Relaxed structures: CaZr2TeO8

In CaZr2TeO8, one Ca atom in 4 was replaced by Y or Ba. All runs used one cell of 48 atoms, in which the atoms and the lattice relaxed.

CaZr2TeO8 (Cmmm), relaxed in PBEsol:
{"group": "Cmmm", "cell": {"a": 6.757, "b": 6.876, "c": 6.583}, "sites": [["Ca", "2a", 0, 0, 0], ["O", "4i", 0, 0.3199, 0], ["O", "4j", 0, 0.2872, 0.5], ["O", "8o", 0.1957, 0, 0.2875], ["Te", "2d", 0, 0, 0.5], ["Zr", "4l", 0, 0.5, 0.2439]]}

CaZr2TeO8 (Cmmm), relaxed in r2SCAN+SOC:
{"group": "Cmmm", "cell": {"a": 6.759, "b": 6.889, "c": 6.605}, "sites": [["Ca", "2a", 0, 0, 0], ["O", "4i", 0, 0.3204, 0], ["O", "4j", 0, 0.2851, 0.5], ["O", "8o", 0.195, 0, 0.2894], ["Te", "2d", 0, 0, 0.5], ["Zr", "4l", 0, 0.5, 0.2443]]}

CaZr2TeO8 (Cmmm), relaxed in HISS+SOC:
{"group": "Cmmm", "cell": {"a": 6.713, "b": 6.841, "c": 6.569}, "sites": [["Ca", "2a", 0, 0, 0], ["O", "4i", 0, 0.3214, 0], ["O", "4j", 0, 0.2838, 0.5], ["O", "8o", 0.1944, 0, 0.2918], ["Te", "2d", 0, 0, 0.5], ["Zr", "4l", 0, 0.5, 0.2448]]}

Y substituting for Ca in CaZr2TeO8 (Cmmm), 1 in 4, relaxed in r2SCAN:
{"group": "Fmmm", "cell": {"a": 13.219, "b": 13.603, "c": 13.814}, "sites": [["Ca", "4b", 0, 0, 0.5], ["Ca", "8c", 0, 0.25, 0.25], ["O", "8i", 0, 0, 0.1584], ["O", "8i", 0, 0, 0.3392], ["O", "16j", 0.25, 0.25, 0.1071], ["O", "16m", 0, 0.2497, 0.0899], ["O", "16n", 0.2498, 0, 0.1455], ["O", "16o", 0.1397, 0.0976, 0], ["O", "16o", 0.1429, 0.0987, 0.5], ["O", "32p", 0.1446, 0.1525, 0.2501], ["Te", "8f", 0.25, 0.25, 0.25], ["Te", "8g", 0.2491, 0, 0.5], ["Y", "4a", 0, 0, 0], ["Zr", "16n", 0.1238, 0, 0.2517], ["Zr", "16o", 0.1215, 0.2489, 0.5]]}

Y substituting for Ca in CaZr2TeO8 (Cmmm), 1 in 4, relaxed in PBEsol:
{"group": "Fmmm", "cell": {"a": 13.173, "b": 13.594, "c": 13.788}, "sites": [["Ca", "4b", 0, 0, 0.5], ["Ca", "8c", 0, 0.25, 0.25], ["O", "8i", 0, 0, 0.1582], ["O", "8i", 0, 0, 0.3394], ["O", "16j", 0.25, 0.25, 0.1059], ["O", "16m", 0, 0.2497, 0.0902], ["O", "16n", 0.2498, 0, 0.1465], ["O", "16o", 0.1387, 0.0979, 0], ["O", "16o", 0.1419, 0.0991, 0.5], ["O", "32p", 0.1435, 0.152, 0.2501], ["Te", "8f", 0.25, 0.25, 0.25], ["Te", "8g", 0.249, 0, 0.5], ["Y", "4a", 0, 0, 0], ["Zr", "16n", 0.1235, 0, 0.2516], ["Zr", "16o", 0.1214, 0.249, 0.5]]}

Y substituting for Ca in CaZr2TeO8 (Cmmm), 1 in 4, relaxed in r2SCAN+SOC:
{"group": "Fmmm", "cell": {"a": 13.219, "b": 13.603, "c": 13.815}, "sites": [["Ca", "4b", 0, 0, 0.5], ["Ca", "8c", 0, 0.25, 0.25], ["O", "8i", 0, 0, 0.1584], ["O", "8i", 0, 0, 0.3392], ["O", "16j", 0.25, 0.25, 0.1071], ["O", "16m", 0, 0.2497, 0.0899], ["O", "16n", 0.2498, 0, 0.1455], ["O", "16o", 0.1396, 0.0977, 0], ["O", "16o", 0.1429, 0.0987, 0.5], ["O", "32p", 0.1446, 0.1525, 0.2501], ["Te", "8f", 0.25, 0.25, 0.25], ["Te", "8g", 0.2491, 0, 0.5], ["Y", "4a", 0, 0, 0], ["Zr", "16n", 0.1238, 0, 0.2517], ["Zr", "16o", 0.1215, 0.2489, 0.5]]}

Ba substituting for Ca in CaZr2TeO8 (Cmmm), 1 in 4, relaxed in r2SCAN:
{"group": "Fmmm", "cell": {"a": 13.361, "b": 13.518, "c": 13.955}, "sites": [["Ba", "4a", 0, 0, 0], ["Ca", "4b", 0, 0, 0.5], ["Ca", "8c", 0, 0.25, 0.25], ["O", "8i", 0, 0, 0.1724], ["O", "8i", 0, 0, 0.3447], ["O", "16j", 0.25, 0.25, 0.1091], ["O", "16m", 0, 0.2438, 0.0888], ["O", "16n", 0.2471, 0, 0.3591], ["O", "16o", 0.1397, 0.0981, 0.5], ["O", "16o", 0.1582, 0.1017, 0], ["O", "32p", 0.1451, 0.1523, 0.2504], ["Te", "8f", 0.25, 0.25, 0.25], ["Te", "8g", 0.2434, 0, 0.5], ["Zr", "16n", 0.1222, 0, 0.2571], ["Zr", "16o", 0.1225, 0.2494, 0]]}

Ba substituting for Ca in CaZr2TeO8 (Cmmm), 1 in 4, relaxed in PBEsol:
{"group": "Fmmm", "cell": {"a": 13.307, "b": 13.517, "c": 13.921}, "sites": [["Ba", "4a", 0, 0, 0], ["Ca", "4b", 0, 0, 0.5], ["Ca", "8c", 0, 0.25, 0.25], ["O", "8i", 0, 0, 0.1717], ["O", "8i", 0, 0, 0.3448], ["O", "16j", 0.25, 0.25, 0.108], ["O", "16m", 0, 0.2441, 0.089], ["O", "16n", 0.2476, 0, 0.358], ["O", "16o", 0.139, 0.0984, 0.5], ["O", "16o", 0.157, 0.1022, 0], ["O", "32p", 0.144, 0.152, 0.2504], ["Te", "8f", 0.25, 0.25, 0.25], ["Te", "8g", 0.2437, 0, 0.5], ["Zr", "16n", 0.122, 0, 0.2569], ["Zr", "16o", 0.1223, 0.2495, 0]]}

Ba substituting for Ca in CaZr2TeO8 (Cmmm), 1 in 4, relaxed in r2SCAN+SOC:
{"group": "Fmmm", "cell": {"a": 13.361, "b": 13.517, "c": 13.955}, "sites": [["Ba", "4a", 0, 0, 0], ["Ca", "4b", 0, 0, 0.5], ["Ca", "8c", 0, 0.25, 0.25], ["O", "8i", 0, 0, 0.1724], ["O", "8i", 0, 0, 0.3447], ["O", "16j", 0.25, 0.25, 0.1091], ["O", "16m", 0, 0.2437, 0.0888], ["O", "16n", 0.247, 0, 0.3591], ["O", "16o", 0.1397, 0.0981, 0.5], ["O", "16o", 0.1582, 0.1017, 0], ["O", "32p", 0.145, 0.1523, 0.2504], ["Te", "8f", 0.25, 0.25, 0.25], ["Te", "8g", 0.2434, 0, 0.5], ["Zr", "16n", 0.1222, 0, 0.2571], ["Zr", "16o", 0.1225, 0.2494, 0]]}

Ba substituting for Ca in CaZr2TeO8 (Cmmm), 1 in 4, relaxed in HSE06:
{"group": "Fmmm", "cell": {"a": 13.318, "b": 13.483, "c": 13.928}, "sites": [["Ba", "4a", 0, 0, 0], ["Ca", "4b", 0, 0, 0.5], ["Ca", "8c", 0, 0.25, 0.25], ["O", "8i", 0, 0, 0.1726], ["O", "8i", 0, 0, 0.3443], ["O", "16j", 0.25, 0.25, 0.1094], ["O", "16m", 0, 0.2441, 0.0883], ["O", "16n", 0.2467, 0, 0.3594], ["O", "16o", 0.1401, 0.0981, 0.5], ["O", "16o", 0.1582, 0.1016, 0], ["O", "32p", 0.1454, 0.1523, 0.2504], ["Te", "8f", 0.25, 0.25, 0.25], ["Te", "8g", 0.2435, 0, 0.5], ["Zr", "16n", 0.1221, 0, 0.2572], ["Zr", "16o", 0.1224, 0.2494, 0]]}

Ba substituting for Ca in CaZr2TeO8 (Cmmm), 1 in 4, relaxed in HISS+SOC:
{"group": "Fmmm", "cell": {"a": 13.282, "b": 13.423, "c": 13.854}, "sites": [["Ba", "4a", 0, 0, 0], ["Ca", "4b", 0, 0, 0.5], ["Ca", "8c", 0, 0.25, 0.25], ["O", "8i", 0, 0, 0.1727], ["O", "8i", 0, 0, 0.3441], ["O", "16j", 0.25, 0.25, 0.1097], ["O", "16m", 0, 0.2441, 0.0883], ["O", "16n", 0.2472, 0, 0.3597], ["O", "16o", 0.141, 0.0977, 0.5], ["O", "16o", 0.1588, 0.1014, 0], ["O", "32p", 0.1463, 0.1527, 0.2506], ["Te", "8f", 0.25, 0.25, 0.25], ["Te", "8g", 0.2437, 0, 0.5], ["Zr", "16n", 0.1225, 0, 0.2569], ["Zr", "16o", 0.1228, 0.2495, 0]]}
